Relaxed structures: Li

One point defect at a time was put into pure Li: Li vacancy; Li interstitial. The perfect cell has 32 atoms. Its lattice was held, and the atoms relaxed.

A neutral Li vacancy in Li (Im-3m), 32-atom cell, relaxed in PBE (VASP):
{"group": "Fm-3m", "cell": {"a": 13.718}, "sites": [["Li", "4b", 0, 0, 0.5], ["Li", "8c", 0.25, 0.25, 0.25], ["Li", "24d", 0, 0.25, 0.25], ["Li", "24e", 0, 0, 0.2622], ["Li", "32f", 0.1176, 0.1176, 0.1176], ["Li", "32f", 0.1271, 0.1271, 0.3729]]}

A neutral Li interstitial in Li (Im-3m), 32-atom cell, relaxed in PBE (VASP):
{"group": "R-3m", "cell": {"a": 9.7, "c": 23.761}, "sites": [["Li", "3a", 0, 0, 0], ["Li", "6c", 0, 0, 0.1168], ["Li", "6c", 0, 0, 0.2312], ["Li", "6c", 0, 0, 0.3414], ["Li", "6c", 0, 0, 0.4476], ["Li", "9d", 0, 0.5, 0.5], ["Li", "9e", 0, 0.5, 0], ["Li", "18h", 0.0012, 0.5006, 0.128], ["Li", "18h", 0.0024, 0.5012, 0.3775], ["Li", "18h", 0.003, 0.5015, 0.2539]]}
